Relaxed structures: Cd2Zn3Te5

Shear strain was applied to Cd2Zn3Te5 between [100] and [001]. The strain is the decrease of the right angle between them, in hundredths of a radian. Indices refer to the conventional cell of the ordered crystal (I-4m2). On the cubic axes of the simpler crystal in which Zn and Cd aren't told apart, [001] is of the type <100> and [100] is of the type <110>. Only the atoms relaxed in the strained cells.

Cd2Zn3Te5 (I-4m2), relaxed in HSE06 (our DFT code):
{"group": "I-4m2", "cell": {"a": 4.449, "c": 31.763}, "sites": [["Cd", "4e", 0, 0, 0.1014], ["Te", "2d", 0, 0.5, 0.75], ["Te", "4f", 0, 0.5, 0.156], ["Te", "4f", 0, 0.5, 0.5469], ["Zn", "2b", 0, 0, 0.5], ["Zn", "4e", 0, 0, 0.2972]]}

Cd2Zn3Te5 (I-4m2), relaxed in rVV10 (VASP):
{"group": "I-4m2", "cell": {"a": 4.501, "c": 31.996}, "sites": [["Cd", "4e", 0, 0, 0.1015], ["Te", "2d", 0, 0.5, 0.75], ["Te", "4f", 0, 0.5, 0.1564], ["Te", "4f", 0, 0.5, 0.5467], ["Zn", "2b", 0, 0, 0.5], ["Zn", "4e", 0, 0, 0.297]]}

Cd2Zn3Te5 (I-4m2), relaxed in SOGGA (VASP):
{"group": "I-4m2", "cell": {"a": 4.387, "c": 31.169}, "sites": [["Cd", "4e", 0, 0, 0.1015], ["Te", "2d", 0, 0.5, 0.75], ["Te", "4f", 0, 0.5, 0.1564], ["Te", "4f", 0, 0.5, 0.5466], ["Zn", "2b", 0, 0, 0.5], ["Zn", "4e", 0, 0, 0.297]]}

Cd2Zn3Te5 (I-4m2), relaxed in r2SCAN+SOC (our DFT code):
{"group": "I-4m2", "cell": {"a": 4.438, "c": 31.637}, "sites": [["Cd", "4e", 0, 0, 0.1016], ["Te", "2d", 0, 0.5, 0.75], ["Te", "4f", 0, 0.5, 0.1565], ["Te", "4f", 0, 0.5, 0.5467], ["Zn", "2b", 0, 0, 0.5], ["Zn", "4e", 0, 0, 0.2969]]}

Cd2Zn3Te5 (I-4m2), relaxed in AM05 (SIESTA):
{"group": "I-4m2", "cell": {"a": 4.466, "c": 31.608}, "sites": [["Cd", "4e", 0, 0, 0.1015], ["Te", "2d", 0, 0.5, 0.75], ["Te", "4f", 0, 0.5, 0.1559], ["Te", "4f", 0, 0.5, 0.5471], ["Zn", "2b", 0, 0, 0.5], ["Zn", "4e", 0, 0, 0.2971]]}

Cd2Zn3Te5 (I-4m2), +1.2% shear strain between [100] and [001], relaxed in HSE06 (our DFT code):
{"group": "Cm", "cell": {"a": 32.02, "b": 4.449, "c": 4.449, "beta": 97.3}, "sites": [["Cd", "2a", 0.1014, 0, 0.1045], ["Cd", "2a", 0.3986, 0.5, 0.9011], ["Te", "2a", 0.0469, 0.5, 0.0448], ["Te", "2a", 0.156, 0, 0.6556], ["Te", "2a", 0.25, 0.5, 0.2489], ["Te", "2a", 0.344, 0, 0.8412], ["Te", "2a", 0.4531, 0.5, 0.4521], ["Zn", "2a", 0.2028, 0.5, 0.7045], ["Zn", "2a", 0.2972, 0, 0.2968], ["Zn", "2a", 0.5, 0, 0.5005]]}

Cd2Zn3Te5 (I-4m2), +1.2% shear strain between [100] and [001], relaxed in PBEsol (our DFT code):
{"group": "Cm", "cell": {"a": 31.536, "b": 4.403, "c": 4.403, "beta": 97.34}, "sites": [["Cd", "2a", 0.1015, 0, 0.1049], ["Cd", "2a", 0.3985, 0.5, 0.9013], ["Te", "2a", 0.0467, 0.5, 0.0443], ["Te", "2a", 0.1563, 0, 0.656], ["Te", "2a", 0.25, 0.5, 0.2489], ["Te", "2a", 0.3437, 0, 0.8405], ["Te", "2a", 0.4533, 0.5, 0.4524], ["Zn", "2a", 0.203, 0.5, 0.7049], ["Zn", "2a", 0.297, 0, 0.2964], ["Zn", "2a", 0.5, 0, 0.5003]]}

Cd2Zn3Te5 (I-4m2), +1.2% shear strain between [100] and [001], relaxed in r2SCAN (our DFT code):
{"group": "Cm", "cell": {"a": 31.89, "b": 4.437, "c": 4.437, "beta": 97.31}, "sites": [["Cd", "2a", 0.1016, 0, 0.1053], ["Cd", "2a", 0.3984, 0.5, 0.9016], ["Te", "2a", 0.0467, 0.5, 0.0442], ["Te", "2a", 0.1565, 0, 0.6565], ["Te", "2a", 0.25, 0.5, 0.2489], ["Te", "2a", 0.3435, 0, 0.8401], ["Te", "2a", 0.4533, 0.5, 0.4527], ["Zn", "2a", 0.2031, 0.5, 0.7048], ["Zn", "2a", 0.2969, 0, 0.2959], ["Zn", "2a", 0.5, 0, 0.5]]}

Cd2Zn3Te5 (I-4m2), +1.2% shear strain between [100] and [001], relaxed in SOGGA (VASP):
{"group": "Cm", "cell": {"a": 31.425, "b": 4.387, "c": 4.387, "beta": 97.34}, "sites": [["Cd", "2a", 0.1015, 0, 0.1051], ["Cd", "2a", 0.3985, 0.5, 0.9016], ["Te", "2a", 0.0466, 0.5, 0.0439], ["Te", "2a", 0.1564, 0, 0.6562], ["Te", "2a", 0.25, 0.5, 0.249], ["Te", "2a", 0.3436, 0, 0.8401], ["Te", "2a", 0.4534, 0.5, 0.4525], ["Zn", "2a", 0.203, 0.5, 0.7051], ["Zn", "2a", 0.297, 0, 0.2963], ["Zn", "2a", 0.5, 0, 0.5001]]}

Cd2Zn3Te5 (I-4m2), +1.2% shear strain between [100] and [001], relaxed in r2SCAN+SOC (our DFT code):
{"group": "Cm", "cell": {"a": 31.894, "b": 4.438, "c": 4.438, "beta": 97.31}, "sites": [["Cd", "2a", 0.1016, 0, 0.1053], ["Cd", "2a", 0.3984, 0.5, 0.9016], ["Te", "2a", 0.0467, 0.5, 0.0442], ["Te", "2a", 0.1565, 0, 0.6565], ["Te", "2a", 0.25, 0.5, 0.2489], ["Te", "2a", 0.3436, 0, 0.8401], ["Te", "2a", 0.4533, 0.5, 0.4527], ["Zn", "2a", 0.2031, 0.5, 0.7048], ["Zn", "2a", 0.2969, 0, 0.2959], ["Zn", "2a", 0.5, 0, 0.5]]}

Cd2Zn3Te5 (I-4m2), +1.2% shear strain between [100] and [001], relaxed in AM05 (SIESTA):
{"group": "Cm", "cell": {"a": 31.869, "b": 4.466, "c": 4.466, "beta": 97.37}, "sites": [["Cd", "2a", 0.1015, 0, 0.1056], ["Cd", "2a", 0.3985, 0.5, 0.9014], ["Te", "2a", 0.0471, 0.5, 0.0438], ["Te", "2a", 0.1559, 0, 0.6562], ["Te", "2a", 0.25, 0.5, 0.249], ["Te", "2a", 0.3441, 0, 0.8414], ["Te", "2a", 0.4529, 0.5, 0.452], ["Zn", "2a", 0.2029, 0.5, 0.7046], ["Zn", "2a", 0.2972, 0, 0.2971], ["Zn", "2a", 0.5, 0, 0.499]]}

Cd2Zn3Te5 (I-4m2), +2.4% shear strain between [100] and [001], relaxed in HSE06 (our DFT code):
{"group": "Cm", "cell": {"a": 31.969, "b": 4.449, "c": 4.45, "beta": 96.62}, "sites": [["Cd", "2a", 0.1014, 0, 0.1079], ["Cd", "2a", 0.3985, 0.5, 0.9039], ["Te", "2a", 0.0469, 0.5, 0.0426], ["Te", "2a", 0.156, 0, 0.6553], ["Te", "2a", 0.25, 0.5, 0.2478], ["Te", "2a", 0.344, 0, 0.8381], ["Te", "2a", 0.4531, 0.5, 0.4513], ["Zn", "2a", 0.2028, 0.5, 0.7062], ["Zn", "2a", 0.2972, 0, 0.2961], ["Zn", "2a", 0.5, 0, 0.5007]]}

Cd2Zn3Te5 (I-4m2), +2.4% shear strain between [100] and [001], relaxed in PBEsol (our DFT code):
{"group": "Cm", "cell": {"a": 31.486, "b": 4.403, "c": 4.403, "beta": 96.66}, "sites": [["Cd", "2a", 0.1015, 0, 0.1083], ["Cd", "2a", 0.3985, 0.5, 0.9042], ["Te", "2a", 0.0467, 0.5, 0.042], ["Te", "2a", 0.1563, 0, 0.6557], ["Te", "2a", 0.25, 0.5, 0.2479], ["Te", "2a", 0.3437, 0, 0.8373], ["Te", "2a", 0.4533, 0.5, 0.4515], ["Zn", "2a", 0.203, 0.5, 0.7068], ["Zn", "2a", 0.297, 0, 0.2959], ["Zn", "2a", 0.5, 0, 0.5006]]}

Cd2Zn3Te5 (I-4m2), +2.4% shear strain between [100] and [001], relaxed in r2SCAN (our DFT code):
{"group": "Cm", "cell": {"a": 31.838, "b": 4.437, "c": 4.438, "beta": 96.63}, "sites": [["Cd", "2a", 0.1015, 0, 0.1091], ["Cd", "2a", 0.3984, 0.5, 0.9048], ["Te", "2a", 0.0467, 0.5, 0.0416], ["Te", "2a", 0.1565, 0, 0.6566], ["Te", "2a", 0.25, 0.5, 0.2478], ["Te", "2a", 0.3436, 0, 0.8366], ["Te", "2a", 0.4533, 0.5, 0.4521], ["Zn", "2a", 0.2031, 0.5, 0.7066], ["Zn", "2a", 0.2969, 0, 0.2949], ["Zn", "2a", 0.5, 0, 0.4999]]}

Cd2Zn3Te5 (I-4m2), +2.4% shear strain between [100] and [001], relaxed in SOGGA (VASP):
{"group": "Cm", "cell": {"a": 31.375, "b": 4.387, "c": 4.387, "beta": 96.66}, "sites": [["Cd", "2a", 0.1015, 0, 0.1086], ["Cd", "2a", 0.3985, 0.5, 0.9049], ["Te", "2a", 0.0467, 0.5, 0.0414], ["Te", "2a", 0.1564, 0, 0.6558], ["Te", "2a", 0.25, 0.5, 0.2482], ["Te", "2a", 0.3436, 0, 0.8364], ["Te", "2a", 0.4534, 0.5, 0.4519], ["Zn", "2a", 0.203, 0.5, 0.7074], ["Zn", "2a", 0.297, 0, 0.2952], ["Zn", "2a", 0.5, 0, 0.5003]]}

Cd2Zn3Te5 (I-4m2), +2.4% shear strain between [100] and [001], relaxed in r2SCAN+SOC (our DFT code):
{"group": "Cm", "cell": {"a": 31.843, "b": 4.438, "c": 4.438, "beta": 96.63}, "sites": [["Cd", "2a", 0.1015, 0, 0.1092], ["Cd", "2a", 0.3984, 0.5, 0.9048], ["Te", "2a", 0.0467, 0.5, 0.0416], ["Te", "2a", 0.1565, 0, 0.6566], ["Te", "2a", 0.25, 0.5, 0.2478], ["Te", "2a", 0.3436, 0, 0.8366], ["Te", "2a", 0.4533, 0.5, 0.4521], ["Zn", "2a", 0.2031, 0.5, 0.7066], ["Zn", "2a", 0.2969, 0, 0.2948], ["Zn", "2a", 0.5, 0, 0.4998]]}

Cd2Zn3Te5 (I-4m2), +2.4% shear strain between [100] and [001], relaxed in AM05 (SIESTA):
{"group": "Cm", "cell": {"a": 31.818, "b": 4.466, "c": 4.466, "beta": 96.69}, "sites": [["Cd", "2a", 0.1015, 0, 0.1088], ["Cd", "2a", 0.3985, 0.5, 0.9059], ["Te", "2a", 0.0471, 0.5, 0.0411], ["Te", "2a", 0.1559, 0, 0.6557], ["Te", "2a", 0.25, 0.5, 0.2478], ["Te", "2a", 0.3442, 0, 0.8376], ["Te", "2a", 0.4529, 0.5, 0.4525], ["Zn", "2a", 0.2028, 0.5, 0.7064], ["Zn", "2a", 0.2971, 0, 0.2955], ["Zn", "2a", 0.5, 0, 0.4987]]}

Cd2Zn3Te5 (I-4m2), +3.6% shear strain between [100] and [001], relaxed in HSE06 (our DFT code):
{"group": "Cm", "cell": {"a": 31.919, "b": 4.449, "c": 4.45, "beta": 95.95}, "sites": [["Cd", "2a", 0.1014, 0, 0.111], ["Cd", "2a", 0.3985, 0.5, 0.9069], ["Te", "2a", 0.0469, 0.5, 0.0403], ["Te", "2a", 0.156, 0, 0.655], ["Te", "2a", 0.25, 0.5, 0.2469], ["Te", "2a", 0.3441, 0, 0.8349], ["Te", "2a", 0.4531, 0.5, 0.4507], ["Zn", "2a", 0.2028, 0.5, 0.7081], ["Zn", "2a", 0.2971, 0, 0.2953], ["Zn", "2a", 0.5, 0, 0.5009]]}

Cd2Zn3Te5 (I-4m2), +3.6% shear strain between [100] and [001], relaxed in PBEsol (our DFT code):
{"group": "Cm", "cell": {"a": 31.436, "b": 4.403, "c": 4.403, "beta": 95.98}, "sites": [["Cd", "2a", 0.1015, 0, 0.1119], ["Cd", "2a", 0.3984, 0.5, 0.9074], ["Te", "2a", 0.0468, 0.5, 0.0394], ["Te", "2a", 0.1563, 0, 0.6556], ["Te", "2a", 0.25, 0.5, 0.2469], ["Te", "2a", 0.3437, 0, 0.8338], ["Te", "2a", 0.4533, 0.5, 0.4509], ["Zn", "2a", 0.203, 0.5, 0.7088], ["Zn", "2a", 0.297, 0, 0.2948], ["Zn", "2a", 0.5, 0, 0.5006]]}

Cd2Zn3Te5 (I-4m2), +3.6% shear strain between [100] and [001], relaxed in r2SCAN (our DFT code):
{"group": "Cm", "cell": {"a": 31.788, "b": 4.437, "c": 4.438, "beta": 95.96}, "sites": [["Cd", "2a", 0.1015, 0, 0.1129], ["Cd", "2a", 0.3984, 0.5, 0.908], ["Te", "2a", 0.0467, 0.5, 0.039], ["Te", "2a", 0.1565, 0, 0.6567], ["Te", "2a", 0.25, 0.5, 0.2468], ["Te", "2a", 0.3436, 0, 0.8331], ["Te", "2a", 0.4533, 0.5, 0.4516], ["Zn", "2a", 0.2031, 0.5, 0.7084], ["Zn", "2a", 0.2969, 0, 0.2937], ["Zn", "2a", 0.5, 0, 0.4997]]}

Cd2Zn3Te5 (I-4m2), +3.6% shear strain between [100] and [001], relaxed in rVV10 (VASP):
{"group": "Cm", "cell": {"a": 32.156, "b": 4.501, "c": 4.502, "beta": 95.98}, "sites": [["Cd", "2a", 0.1016, 0, 0.0916], ["Cd", "2a", 0.3985, 0.5, 0.8877], ["Te", "2a", 0.0467, 0, 0.5482], ["Te", "2a", 0.1563, 0.5, 0.1662], ["Te", "2a", 0.25, 0, 0.7533], ["Te", "2a", 0.3436, 0.5, 0.3439], ["Te", "2a", 0.4532, 0, 0.961], ["Zn", "2a", 0, 0.5, 0.5005], ["Zn", "2a", 0.203, 0.5, 0.7056], ["Zn", "2a", 0.297, 0, 0.292]]}

Cd2Zn3Te5 (I-4m2), +3.6% shear strain between [100] and [001], relaxed in SOGGA (VASP):
{"group": "Cm", "cell": {"a": 31.325, "b": 4.387, "c": 4.388, "beta": 95.98}, "sites": [["Cd", "2a", 0.1015, 0, 0.1119], ["Cd", "2a", 0.3984, 0.5, 0.9081], ["Te", "2a", 0.0467, 0.5, 0.039], ["Te", "2a", 0.1564, 0, 0.6554], ["Te", "2a", 0.25, 0.5, 0.2472], ["Te", "2a", 0.3437, 0, 0.8328], ["Te", "2a", 0.4534, 0.5, 0.4512], ["Zn", "2a", 0.203, 0.5, 0.7095], ["Zn", "2a", 0.297, 0, 0.2942], ["Zn", "2a", 0.5, 0, 0.5007]]}

Cd2Zn3Te5 (I-4m2), +3.6% shear strain between [100] and [001], relaxed in r2SCAN+SOC (our DFT code):
{"group": "Cm", "cell": {"a": 31.793, "b": 4.438, "c": 4.439, "beta": 95.96}, "sites": [["Cd", "2a", 0.1015, 0, 0.1129], ["Cd", "2a", 0.3984, 0.5, 0.908], ["Te", "2a", 0.0467, 0.5, 0.039], ["Te", "2a", 0.1565, 0, 0.6566], ["Te", "2a", 0.25, 0.5, 0.2469], ["Te", "2a", 0.3436, 0, 0.8331], ["Te", "2a", 0.4533, 0.5, 0.4516], ["Zn", "2a", 0.203, 0.5, 0.7084], ["Zn", "2a", 0.2969, 0, 0.2937], ["Zn", "2a", 0.5, 0, 0.4997]]}

Cd2Zn3Te5 (I-4m2), +3.6% shear strain between [100] and [001], relaxed in AM05 (SIESTA):
{"group": "Cm", "cell": {"a": 31.768, "b": 4.466, "c": 4.467, "beta": 96.01}, "sites": [["Cd", "2a", 0.1014, 0, 0.1098], ["Cd", "2a", 0.3985, 0.5, 0.9057], ["Te", "2a", 0.0471, 0.5, 0.0414], ["Te", "2a", 0.1559, 0, 0.6536], ["Te", "2a", 0.25, 0.5, 0.2466], ["Te", "2a", 0.3442, 0, 0.8361], ["Te", "2a", 0.453, 0.5, 0.4494], ["Zn", "2a", 0.2028, 0.5, 0.708], ["Zn", "2a", 0.2971, 0, 0.2969], ["Zn", "2a", 0.5, 0, 0.5024]]}
